Relaxed structures: K2TiS3

In K2TiS3, one Ti atom in 4 was replaced by Sc, Hf or Bi. All runs used one cell of 24 atoms, in which the atoms and the lattice relaxed.

Sc substituting for Ti in K2TiS3 (C2/c), 1 in 4, relaxed in r2SCAN (VASP):
24
Lattice="0 -8.509 0 5.8202 4.2545 6.4843 -6.0342 4.2545 6.281" pbc="T T T"
Ti -0.027 -3.478 1.596
S -0.027 -1.276 1.596
S -1.696 -4.222 3.142
S 1.59 -4.221 3.198
S -0.078 1.301 4.642
K -4.181 2.869 4.622
Ti -0.08 -5.007 4.761
K 4.024 2.87 4.76
K -1.907 -1.385 4.851
K 1.742 -1.385 4.916
S -4.392 0.033 6.331
S -1.811 4.169 6.273
S 1.6 4.167 6.331
S 4.177 0.034 6.478
K -4.193 -2.878 7.91
K -1.997 1.399 7.945
K 3.926 -2.878 8.047
S -0.134 -1.142 7.978
K 1.729 1.399 8.011
Sc -0.134 4.998 7.978
S -1.867 4.167 9.625
S 1.544 4.169 9.684
Ti -0.188 3.502 11.196
S -0.189 1.301 11.314

Sc substituting for Ti in K2TiS3 (C2/c), 1 in 4, relaxed in PBEsol (GPAW):
24
Lattice="0 -8.4245 0 5.7843 4.2123 6.3586 -5.9935 4.2123 6.1561" pbc="T T T"
Ti -0.026 -3.443 1.564
S -0.026 -1.245 1.564
S -1.7 -4.181 3.082
S 1.597 -4.179 3.138
K -4.159 2.837 4.534
S -0.075 1.269 4.55
Ti -0.077 -4.958 4.666
K 4.004 2.837 4.672
K -1.887 -1.375 4.75
K 1.728 -1.375 4.816
S -4.346 0.031 6.203
S -1.809 4.128 6.158
S 1.602 4.127 6.216
S 4.135 0.033 6.35
K -4.173 -2.844 7.753
S -0.131 -1.114 7.822
K -1.973 1.388 7.788
Sc -0.131 4.953 7.822
K 3.912 -2.844 7.89
K 1.711 1.388 7.855
S -1.864 4.127 9.427
S 1.547 4.128 9.486
Ti -0.184 3.466 10.978
S -0.187 1.269 11.093

Hf substituting for Ti in K2TiS3 (C2/c), 1 in 4, relaxed in r2SCAN (VASP):
24
Lattice="0 -8.3451 0 5.562 4.1725 6.4893 -6.2413 4.1725 6.7161" pbc="T T T"
Ti -0.085 -3.464 1.651
S -0.085 -1.256 1.651
S 1.448 -4.299 3.263
S -1.779 -4.036 3.312
K 1.63 -1.375 4.726
K -4.285 2.821 4.798
Ti -0.248 -4.883 4.909
S -0.229 1.258 4.875
K 3.762 2.797 5.064
K -2.126 -1.352 5.219
S 1.318 -4.067 6.532
S 3.944 -0.126 6.528
S -1.994 3.993 6.569
S -4.632 0.137 6.705
K 1.502 1.372 7.986
K -4.456 -2.811 8.135
S -0.425 -1.136 8.253
Hf -0.425 4.875 8.253
K 3.607 -2.811 8.371
K -2.351 1.372 8.521
S 1.145 3.993 9.938
S -2.167 4.278 9.975
S -0.62 1.258 11.632
Ti -0.602 3.462 11.598

Hf substituting for Ti in K2TiS3 (C2/c), 1 in 4, relaxed in PBEsol (GPAW):
24
Lattice="0 -8.2524 0 5.5269 4.1262 6.4073 -6.1943 4.1262 6.6246" pbc="T T T"
Ti -0.083 -3.42 1.629
S -0.083 -1.219 1.629
S 1.452 -4.246 3.223
S -1.776 -3.994 3.262
K 1.62 -1.366 4.67
K -4.256 2.786 4.733
Ti -0.242 -4.834 4.838
S -0.22 1.222 4.8
K 3.74 2.76 4.996
K -2.105 -1.341 5.15
S 1.328 -4.029 6.444
S 3.908 -0.12 6.442
S -1.988 3.945 6.469
S -4.585 0.133 6.621
K 1.499 1.365 7.882
K -4.421 -2.775 8.031
S -0.417 -1.091 8.145
Hf -0.417 4.824 8.145
K 3.586 -2.775 8.259
K -2.333 1.365 8.408
S 1.154 3.945 9.82
S -2.163 4.223 9.846
S -0.614 1.222 11.49
Ti -0.593 3.419 11.451

Bi substituting for Ti in K2TiS3 (C2/c), 1 in 4, spin-polarized, relaxed in r2SCAN (VASP):
24
Lattice="0 -8.3117 0 5.5315 4.1558 6.5488 -6.4217 4.1558 6.9648" pbc="T T T"
Ti -0.111 -3.479 1.689
S -0.111 -1.273 1.689
S 1.432 -4.314 3.28
S -1.846 -4.025 3.345
K 1.601 -1.368 4.73
Ti -0.305 -4.885 4.91
S -0.235 1.227 4.885
K 3.708 2.788 5.197
K -2.143 -1.31 5.48
S 1.253 -3.999 6.502
S -2.119 3.916 6.525
S 3.877 -0.158 6.648
S -4.798 0.131 6.998
K 1.45 1.431 8.059
K -4.608 -2.849 8.362
S -0.556 -0.982 8.446
Bi -0.556 4.838 8.446
K 3.495 -2.849 8.53
K -2.563 1.431 8.833
S 1.006 3.916 10.367
S -2.366 4.313 10.39
K 1.031 7.001 11.412
S -0.878 1.227 12.007
Ti -0.807 3.427 11.982

Bi substituting for Ti in K2TiS3 (C2/c), 1 in 4, spin-polarized, relaxed in PBEsol (GPAW):
24
Lattice="0 -8.2285 0 5.4986 4.1143 6.4599 -6.3778 4.1143 6.8654" pbc="T T T"
Ti -0.11 -3.443 1.666
S -0.11 -1.244 1.666
S 1.446 -4.253 3.24
S -1.852 -4.003 3.271
K 1.593 -1.358 4.668
Ti -0.3 -4.844 4.817
S -0.223 1.189 4.783
K 3.686 2.757 5.124
K -2.123 -1.294 5.403
S 1.249 -3.963 6.4
S -2.094 3.879 6.403
S 3.833 -0.138 6.551
S -4.745 0.111 6.925
K 1.438 1.426 7.942
K -4.579 -2.822 8.271
S -0.549 -0.941 8.328
Bi -0.549 4.797 8.328
K 3.48 -2.822 8.386
K -2.537 1.426 8.715
S 0.995 3.879 10.253
S -2.348 4.265 10.256
K 1.024 6.934 11.254
Ti -0.799 3.385 11.84
S -0.876 1.189 11.873
